Crystal record: Ge5S3Se2 (Immm)

Ge5S3Se2 was modelled from Pb5S3Se2 (Immm; itself made from PbS by substitution) by replacing Pb by Ge.

Method
Structure relaxed by PBEsol in our DFT code. Relaxed separately: the machine-learned potential MACE-MPA-0.

Computing times, on virtual CPUs of a shared AMD EPYC server
Method | k-points | One run
PBEsol (our DFT code) | 9×9×9 | 2.1 min on 1 CPU
r2SCAN (GPAW) | 9×9×9 | not given
HSE06 (our DFT code) | 9×9×9 | 3.9 min on 16 CPUs
MACE-MPA-0 | n/a | under 1 s on 1 CPU
One run is the wall time to compute the 10-atom cell from scratch, at fixed geometry with those k-points, plus any analysis of its bands, orbitals and charges, which differs between methods.

A machine-learned potential finds that this structure, once disturbed, distorts and gains at least 26 meV per atom. The formation energy's elemental references include the S8 molecule.

Structure
The crystal is orthorhombic (Immm). Its primitive cell in POSCAR format:
Ge5S3Se2
1.0
-3.8363 0 0
0 5.4375 0
1.9181 -2.7188 -9.5957
S Se Ge
3 2 5
Direct
0.9023 0.4023 0.8046
0.0977 0.5977 0.1954
0.5 0 0
0.3002 0.8002 0.6004
0.6998 0.1998 0.3996
0.0965 0.0965 0.193
0.5 0.5 0
0.9035 0.9035 0.807
0.3049 0.3049 0.6097
0.6951 0.6951 0.3903

Properties
Formation energy (eV/atom): PBEsol gives −0.261, MACE-MPA-0 gives −0.201
Volume per atom (Å³): PBEsol gives 20.02, MACE-MPA-0 gives 21.25
Highest TO phonon at Γ (cm⁻¹): PBEsol gives 232, MACE-MPA-0 gives 221

Stability
The polar vibrations of monochalcogenides of Ge, Sn or Pb are sensitive to the pseudopotential, the basis and, with a narrow gap or none, the k-mesh. Under one functional, two programs can differ on them by tens of cm⁻¹, and even on whether the cell is stable, so a difference between methods needn't come from the functional. At 0 K, PBEsol finds it unstable, with imaginary vibration at the zone centre (down to 96i cm⁻¹).